Relaxed structures: SrSeO3

In SrSeO3, one Se atom in 8 was replaced by S, Fe or Zr. All runs used one cell of 40 atoms, in which the atoms and the lattice relaxed.

SrSeO3 (Pnma), relaxed in HSE06:
{"group": "Pnma", "cell": {"a": 12.621, "b": 5.513, "c": 4.462}, "sites": [["O", "4c", 0.0527, 0.75, 0.1229], ["O", "8d", 0.164, 0.5133, 0.5241], ["Se", "4c", 0.0792, 0.75, 0.4929], ["Sr", "4c", 0.151, 0.25, 0.0198]]}

SrSeO3 (Pnma), relaxed in PBEsol:
{"group": "Pnma", "cell": {"a": 12.458, "b": 5.474, "c": 4.414}, "sites": [["O", "4c", 0.0522, 0.75, 0.1168], ["O", "8d", 0.1643, 0.509, 0.5305], ["Se", "4c", 0.0772, 0.75, 0.4976], ["Sr", "4c", 0.1513, 0.25, 0.0257]]}

SrSeO3 (Pnma), relaxed in r2SCAN+rVV10:
{"group": "Pnma", "cell": {"a": 12.392, "b": 5.436, "c": 4.449}, "sites": [["O", "4c", 0.0559, 0.75, 0.1241], ["O", "8d", 0.1647, 0.5088, 0.5386], ["Se", "4c", 0.0783, 0.75, 0.5012], ["Sr", "4c", 0.1494, 0.25, 0.0329]]}

S substituting for Se in SrSeO3 (Pnma), 1 in 8, relaxed in HSE06:
40
Lattice="-0.0049 5.4803 4.4658 -0.0049 -5.4803 4.4658 12.5721 0 -0.014" pbc="T T T"
O 8.376 0.06 0.077
O 5.595 -1.37 1.669
O 2.032 0.061 2.12
Sr 4.375 1.349 2.127
Se 11.556 -1.37 2.25
Sr 8.159 -1.37 2.335
Se 0.982 1.38 2.252
O 10.491 -2.681 2.391
O 10.491 -0.059 2.391
O 6.969 1.338 2.771
O 0.658 -4.136 3.908
O 0.658 1.396 3.908
O 4.224 -2.672 4.348
O 4.224 -0.068 4.348
O 4.194 2.806 4.335
Sr 1.81 4.11 4.328
Se 7.292 -4.118 4.425
Sr 1.891 -1.37 4.382
Se 7.292 1.378 4.425
Se 5.295 -1.37 4.488
O 8.371 2.68 4.543
Se 5.26 4.11 4.479
Sr 10.702 -4.178 4.555
O 8.359 -2.817 4.597
O 8.359 0.077 4.597
Sr 10.702 1.438 4.555
O 11.888 -1.37 5.104
O 11.858 4.11 5.062
O 5.633 -1.37 6.138
O 2.069 -2.818 6.563
S 11.52 -1.37 6.58
O 2.069 0.078 6.563
Sr 4.37 1.391 6.593
O 2.027 2.679 6.586
Se 0.977 1.36 6.717
O 10.588 -2.576 6.751
Sr 8.185 -1.37 6.77
O 10.588 -0.164 6.751
O 6.965 1.402 7.237
O 4.189 -0.066 8.801

S substituting for Se in SrSeO3 (Pnma), 1 in 8, relaxed in PBEsol:
40
Lattice="-0.0057 5.4392 4.4189 -0.0057 -5.4392 4.4189 12.4064 0 -0.0163" pbc="T T T"
O 8.268 0.034 0.108
O 5.528 -1.36 1.676
O 2.005 0.034 2.065
Sr 4.314 1.339 2.078
Se 11.43 -1.36 2.244
Se 0.945 1.372 2.207
Sr 8.057 -1.36 2.331
O 10.349 -2.686 2.395
O 10.349 -0.034 2.395
O 6.87 1.334 2.715
O 0.648 -4.104 3.894
O 0.648 1.384 3.894
O 4.163 -2.676 4.271
Sr 1.868 -1.36 4.307
O 4.163 -0.044 4.271
O 4.133 2.762 4.26
Sr 1.781 4.079 4.255
Se 7.169 -4.088 4.398
Se 5.248 -1.36 4.417
Se 7.169 1.368 4.398
Se 5.213 4.079 4.409
Sr 10.555 -4.149 4.531
Sr 10.555 1.429 4.531
O 8.262 2.685 4.527
O 8.253 -2.774 4.572
O 8.253 0.054 4.572
O 11.74 -1.36 5.028
O 11.695 4.079 4.98
O 5.561 -1.36 6.097
O 2.05 -2.775 6.466
S 11.392 -1.36 6.528
O 2.05 0.056 6.466
Sr 4.308 1.381 6.497
O 1.999 2.685 6.484
Se 0.94 1.347 6.626
O 10.449 -2.577 6.708
Sr 8.074 -1.36 6.725
O 10.449 -0.143 6.708
O 6.865 1.385 7.134
O 4.127 -0.042 8.679

S substituting for Se in SrSeO3 (Pnma), 1 in 8, relaxed in r2SCAN:
40
Lattice="-0.0057 5.4461 4.4693 -0.0057 -5.4461 4.4693 12.4667 0 -0.0163" pbc="T T T"
O 8.31 0.044 0.118
O 5.531 -1.362 1.664
O 2.022 0.043 2.078
Sr 4.35 1.344 2.095
Se 0.969 1.37 2.231
Se 11.466 -1.362 2.265
O 10.397 -2.68 2.422
Sr 8.083 -1.362 2.362
O 10.397 -0.043 2.422
O 6.93 1.337 2.777
O 0.676 -4.096 3.907
O 0.676 1.373 3.907
O 4.177 -2.672 4.312
O 4.177 -0.052 4.312
O 4.153 2.773 4.301
Sr 1.786 4.085 4.298
Sr 1.856 -1.362 4.35
Se 7.225 -4.091 4.45
Se 5.25 -1.362 4.467
Se 7.225 1.368 4.45
Se 5.222 4.085 4.458
Sr 10.621 -4.142 4.589
O 8.296 -2.783 4.632
O 8.296 0.06 4.632
Sr 10.621 1.419 4.589
O 8.305 2.679 4.587
O 11.761 -1.362 5.116
O 11.738 4.085 5.063
O 5.559 -1.362 6.137
O 2.057 -2.785 6.536
O 2.057 0.062 6.536
O 2.017 2.68 6.547
S 11.427 -1.362 6.611
Sr 4.344 1.379 6.565
Se 0.964 1.353 6.7
O 10.495 -2.574 6.801
Sr 8.1 -1.362 6.81
O 10.495 -0.149 6.801
O 6.925 1.386 7.246
O 4.148 -0.05 8.77

S substituting for Se in SrSeO3 (Pnma), 1 in 8, relaxed in r2SCAN+rVV10:
40
Lattice="-0.0057 5.4085 4.449 -0.0057 -5.4085 4.449 12.3441 0 -0.0165" pbc="T T T"
O 8.229 0.036 0.147
O 5.465 -1.352 1.654
O 2.004 0.035 2.039
Sr 4.314 1.336 2.061
Se 0.953 1.36 2.204
Se 11.361 -1.352 2.268
O 10.294 -2.67 2.435
Sr 7.998 -1.352 2.374
O 10.294 -0.034 2.435
O 10.397 2.844 2.35
O 6.875 1.333 2.768
O 0.683 -4.062 3.887
O 0.683 1.358 3.887
O 4.134 -2.661 4.265
Sr 1.83 -1.352 4.305
O 4.134 -0.043 4.265
O 4.112 2.746 4.255
Sr 1.762 4.056 4.255
Se 7.146 -4.063 4.447
Se 5.204 -1.352 4.43
Se 7.146 1.359 4.447
Se 5.178 4.056 4.422
Sr 10.522 -4.111 4.591
O 8.215 -2.756 4.635
O 8.215 0.052 4.635
Sr 10.522 1.407 4.591
O 8.223 2.669 4.596
O 11.61 4.056 5.041
O 11.631 -1.352 5.097
O 5.488 -1.352 6.106
O 2.037 -2.758 6.481
O 2.037 0.054 6.481
Sr 4.308 1.368 6.51
O 1.998 2.669 6.488
S 11.32 -1.352 6.599
Se 0.948 1.344 6.653
Sr 8.012 -1.352 6.806
O 10.391 -0.14 6.799
O 6.87 1.372 7.217
O 4.106 -0.042 8.704

Fe substituting for Se in SrSeO3 (Pnma), 1 in 8, spin-polarized, relaxed in HSE06:
40
Lattice="0.0187 5.5993 4.3486 0.0187 -5.5993 4.3486 12.8243 0 0.0551" pbc="T T T"
O 5.722 -1.4 1.68
Se 11.878 -1.4 1.74
O 10.821 -0.118 1.935
O 2.194 0.088 1.973
Sr 4.493 1.323 2.131
Sr 8.298 -1.4 2.207
Se 1.03 1.292 2.234
O 2.018 2.67 2.266
O 10.698 2.694 2.567
O 7.052 1.203 2.724
O 0.673 -3.79 3.851
O 0.673 0.99 3.851
O 4.448 2.885 4.199
Sr 2.216 4.199 4.269
Se 7.423 -4.08 4.362
O 4.257 -2.702 4.378
Sr 1.834 -1.4 4.418
Se 5.346 -1.4 4.446
O 4.257 -0.098 4.378
Se 7.423 1.281 4.362
Se 5.516 4.199 4.363
O 12.342 4.199 4.413
O 8.344 -5.489 4.467
Sr 10.958 -3.839 4.526
O 8.604 -2.854 4.48
O 8.604 0.055 4.48
Sr 10.958 1.04 4.526
O 8.344 2.689 4.467
O 12.121 -1.4 5.248
O 5.831 -1.4 6.055
O 2.213 2.711 6.322
O 10.84 2.918 6.283
Sr 4.512 1.477 6.479
O 2.037 0.13 6.614
Se 1.048 1.507 6.582
Sr 8.406 -1.4 6.704
Fe 11.568 -1.4 6.876
O 10.716 0.106 6.916
O 7.071 1.596 7.072
O 4.467 -0.086 8.547

Fe substituting for Se in SrSeO3 (Pnma), 1 in 8, spin-polarized, relaxed in PBEsol:
40
Lattice="0.0149 5.5582 4.3057 0.0149 -5.5582 4.3057 12.619 0 0.0443" pbc="T T T"
O 8.228 0.091 0.137
O 5.637 -1.39 1.693
Se 11.705 -1.39 1.763
O 2.128 0.059 1.945
O 10.634 -0.094 1.973
Sr 4.401 1.319 2.081
Sr 8.174 -1.39 2.218
Se 0.976 1.308 2.195
O 2.011 2.677 2.188
O 10.537 2.663 2.542
O 6.937 1.214 2.66
O 0.653 -3.813 3.85
O 0.653 1.034 3.85
O 4.366 2.839 4.141
Sr 2.166 4.169 4.199
Se 7.278 -4.063 4.329
O 4.183 -2.704 4.291
Sr 1.8 -1.39 4.322
O 4.183 -0.076 4.291
Se 7.278 1.284 4.329
Se 5.449 4.169 4.306
Se 5.288 -1.39 4.372
O 8.243 2.689 4.442
O 12.149 4.169 4.354
Sr 10.771 -3.817 4.487
O 8.456 -2.805 4.456
O 8.456 0.026 4.456
Sr 10.771 1.038 4.487
O 11.902 -1.39 5.133
O 5.745 -1.39 6.016
O 2.143 2.72 6.251
O 10.649 2.873 6.279
Sr 4.416 1.46 6.387
O 2.025 0.102 6.494
Se 0.99 1.472 6.5
Sr 8.291 -1.39 6.644
Fe 11.418 -1.39 6.794
O 10.552 0.116 6.848
O 6.952 1.565 6.965
O 4.38 -0.059 8.447

Fe substituting for Se in SrSeO3 (Pnma), 1 in 8, spin-polarized, relaxed in r2SCAN:
40
Lattice="0.021 5.5645 4.3588 0.021 -5.5645 4.3588 12.6734 0 0.0628" pbc="T T T"
O 8.299 0.104 0.182
O 5.679 -1.391 1.699
Se 11.753 -1.391 1.797
O 10.694 -0.103 2.024
O 2.145 0.075 1.974
Sr 4.442 1.353 2.109
Se 1.004 1.319 2.228
O 2.033 2.681 2.217
Sr 8.235 -1.391 2.262
O 10.548 2.672 2.574
O 7.001 1.295 2.729
O 0.679 -3.844 3.871
O 0.679 1.061 3.871
O 4.389 2.853 4.22
O 4.206 -2.702 4.318
O 4.206 -0.081 4.318
Sr 2.16 4.173 4.264
Se 7.337 -4.088 4.389
Sr 1.816 -1.391 4.37
Se 5.295 -1.391 4.424
Se 7.337 1.305 4.389
Se 5.463 4.173 4.383
O 12.16 4.173 4.445
O 8.48 -2.813 4.504
O 8.48 0.031 4.504
O 8.321 2.678 4.54
Sr 10.819 -3.844 4.555
Sr 10.819 1.062 4.555
O 11.982 -1.391 5.247
O 5.702 -1.391 6.069
O 2.166 2.707 6.333
O 10.715 2.886 6.383
Sr 4.463 1.429 6.468
O 2.054 0.101 6.576
Se 1.026 1.463 6.587
Sr 8.283 -1.391 6.741
Fe 11.439 -1.391 6.889
O 10.569 0.111 6.932
O 7.022 1.487 7.088
O 4.41 -0.071 8.579

Fe substituting for Se in SrSeO3 (Pnma), 1 in 8, spin-polarized, relaxed in r2SCAN+rVV10:
40
Lattice="0.0226 5.5245 4.3416 0.0226 -5.5245 4.3416 12.5393 0 0.0676" pbc="T T T"
O 8.239 0.099 0.215
O 5.617 -1.381 1.697
Se 11.639 -1.381 1.829
O 2.112 0.07 1.958
O 10.582 -0.095 2.068
Sr 4.399 1.357 2.079
Se 0.985 1.326 2.207
O 2.023 2.678 2.17
Sr 8.155 -1.381 2.285
O 10.428 2.648 2.572
O 6.944 1.321 2.722
O 0.686 -3.86 3.86
O 0.686 1.098 3.86
O 4.341 2.825 4.194
Sr 2.124 4.143 4.232
O 4.166 -2.69 4.263
Sr 1.801 -1.381 4.318
O 4.166 -0.072 4.263
Se 7.256 -4.072 4.388
Se 5.251 -1.381 4.388
Se 7.256 1.31 4.388
Se 5.412 4.143 4.362
O 8.379 -2.783 4.506
O 8.379 0.021 4.506
O 12.018 4.143 4.452
Sr 10.703 -3.83 4.555
Sr 10.703 1.068 4.555
O 8.262 2.663 4.556
O 11.857 -1.381 5.221
O 5.615 -1.381 6.045
O 2.134 2.692 6.3
Sr 4.421 1.405 6.421
O 10.604 2.857 6.409
O 2.045 0.084 6.512
Se 1.007 1.436 6.548
Sr 8.186 -1.381 6.728
Fe 11.327 -1.381 6.869
O 10.451 0.114 6.913
O 6.967 1.441 7.064
O 4.363 -0.062 8.536

Zr substituting for Se in SrSeO3 (Pnma), 1 in 8, relaxed in HSE06:
40
Lattice="0.0065 5.5874 4.3931 0.0065 -5.5874 4.3931 12.8586 0 0.0192" pbc="T T T"
O 5.599 -1.397 1.593
Se 11.897 -1.397 1.9
O 2.294 0.335 1.948
O 10.811 -0.121 1.956
Sr 4.649 1.219 2.11
Sr 8.352 -1.397 2.196
Se 0.894 1.247 2.25
O 1.386 2.885 2.305
O 10.842 2.713 2.582
O 7.098 1.041 2.77
O 0.678 -3.73 3.877
O 0.678 0.936 3.877
O 4.428 2.873 4.092
Se 5.495 4.191 4.297
Se 7.455 -4.03 4.407
Sr 1.744 -1.397 4.399
Se 7.455 1.237 4.407
Sr 2.235 4.191 4.397
O 8.331 -5.467 4.459
Sr 10.967 -3.837 4.514
O 4.226 -2.703 4.525
Se 5.317 -1.397 4.544
O 4.226 -0.09 4.525
Sr 10.967 1.043 4.514
O 8.331 2.673 4.459
O 8.649 -2.84 4.579
O 8.649 0.046 4.579
O 12.531 4.191 4.684
O 12.12 -1.397 4.881
O 5.913 -1.397 6.108
O 2.301 2.459 6.341
O 10.817 2.914 6.349
Sr 4.656 1.575 6.503
Se 0.9 1.546 6.643
O 1.392 -0.092 6.698
Sr 8.703 -1.397 6.787
Zr 12.065 -1.397 6.82
O 10.849 0.08 6.975
O 7.105 1.753 7.163
O 4.434 -0.08 8.485

Zr substituting for Se in SrSeO3 (Pnma), 1 in 8, relaxed in PBEsol:
40
Lattice="0.0103 5.5568 4.3331 0.0103 -5.5568 4.3331 12.6905 0 0.0302" pbc="T T T"
O 8.241 0.098 0.097
O 5.534 -1.389 1.623
Se 11.761 -1.389 1.942
O 2.254 0.272 1.935
O 10.656 -0.099 2.001
Sr 4.573 1.201 2.073
Sr 8.247 -1.389 2.216
Se 0.853 1.239 2.211
O 10.704 2.689 2.537
O 7.004 1.058 2.7
O 0.658 -3.746 3.87
O 0.658 0.968 3.87
O 4.378 2.832 4.033
Se 5.461 4.168 4.238
Sr 1.754 -1.389 4.277
Sr 2.213 4.168 4.322
Se 7.334 -4.023 4.367
O 4.184 -2.707 4.441
O 4.184 -0.071 4.441
Se 7.334 1.245 4.367
O 8.252 2.681 4.431
Sr 10.803 -3.841 4.464
O 8.523 -2.799 4.539
Se 5.296 -1.389 4.469
O 8.523 0.021 4.539
Sr 10.803 1.062 4.464
O 12.377 4.168 4.623
O 11.947 -1.389 4.754
O 5.886 -1.389 6.062
O 2.265 2.506 6.268
O 10.667 2.878 6.334
Sr 4.583 1.578 6.406
Se 0.863 1.54 6.544
O 1.403 -2.667 6.564
O 1.403 -0.112 6.564
Sr 8.597 -1.389 6.705
Zr 11.943 -1.389 6.705
O 10.714 0.09 6.87
O 7.014 1.72 7.033
O 4.388 -0.054 8.366

Zr substituting for Se in SrSeO3 (Pnma), 1 in 8, relaxed in r2SCAN:
40
Lattice="0.0164 5.5688 4.3934 0.0164 -5.5688 4.3934 12.7292 0 0.0483" pbc="T T T"
O 8.294 0.114 0.13
O 5.577 -1.392 1.631
Se 11.787 -1.392 1.954
O 10.695 -0.109 2.034
O 2.269 0.288 1.965
Sr 4.601 1.245 2.108
Sr 8.286 -1.392 2.26
Se 0.881 1.248 2.256
O 10.717 2.699 2.584
O 7.051 1.112 2.773
O 0.686 -3.766 3.905
O 0.686 0.982 3.905
O 4.4 2.851 4.123
Sr 1.763 -1.392 4.341
Se 5.474 4.177 4.326
Se 7.379 -4.043 4.432
Se 7.379 1.259 4.432
Sr 2.21 4.177 4.394
Sr 10.842 -3.855 4.543
O 4.194 -2.706 4.478
Se 5.293 -1.392 4.526
O 4.194 -0.078 4.478
Sr 10.842 1.071 4.543
O 8.311 2.67 4.524
O 8.539 -2.807 4.601
O 8.539 0.022 4.601
O 12.382 4.177 4.702
O 11.998 -1.392 4.868
O 5.836 -1.392 6.122
O 2.285 2.496 6.359
O 10.711 2.894 6.428
Sr 4.617 1.54 6.502
Se 0.897 1.537 6.65
O 1.436 -2.684 6.663
O 1.436 -0.1 6.663
Sr 8.59 -1.392 6.816
Zr 11.962 -1.392 6.817
O 10.734 0.086 6.978
O 7.068 1.672 7.166
O 4.416 -0.067 8.516

Zr substituting for Se in SrSeO3 (Pnma), 1 in 8, relaxed in r2SCAN+rVV10:
40
Lattice="0.0225 5.5338 4.3722 0.0225 -5.5338 4.3722 12.5869 0 0.0664" pbc="T T T"
O 8.227 0.109 0.174
O 5.528 -1.383 1.648
Se 11.668 -1.383 1.982
O 2.241 0.262 1.961
O 10.576 -0.102 2.075
Sr 4.548 1.259 2.092
Se 0.867 1.243 2.245
Sr 8.202 -1.383 2.291
O 10.591 2.677 2.58
O 6.99 1.155 2.763
O 0.691 -3.777 3.901
O 0.691 1.01 3.901
O 4.363 2.826 4.114
Sr 1.765 -1.383 4.284
Se 5.436 4.15 4.32
Se 7.291 -4.035 4.429
O 4.158 -2.696 4.423
O 4.158 -0.071 4.423
Se 7.291 1.268 4.429
Sr 2.186 4.15 4.366
Sr 10.716 -3.847 4.543
Se 5.256 -1.383 4.492
Sr 10.716 1.081 4.543
O 8.25 2.658 4.546
O 8.428 -2.778 4.598
O 8.428 0.011 4.598
O 12.232 4.15 4.694
O 11.863 -1.383 4.835
O 5.747 -1.383 6.106
O 2.263 2.505 6.334
O 10.598 2.869 6.447
Sr 4.57 1.508 6.464
O 1.454 -2.665 6.604
O 1.454 -0.102 6.604
Se 0.889 1.524 6.618
Sr 8.479 -1.383 6.805
Zr 11.843 -1.383 6.786
O 10.613 0.09 6.952
O 7.012 1.612 7.135
O 4.385 -0.06 8.486
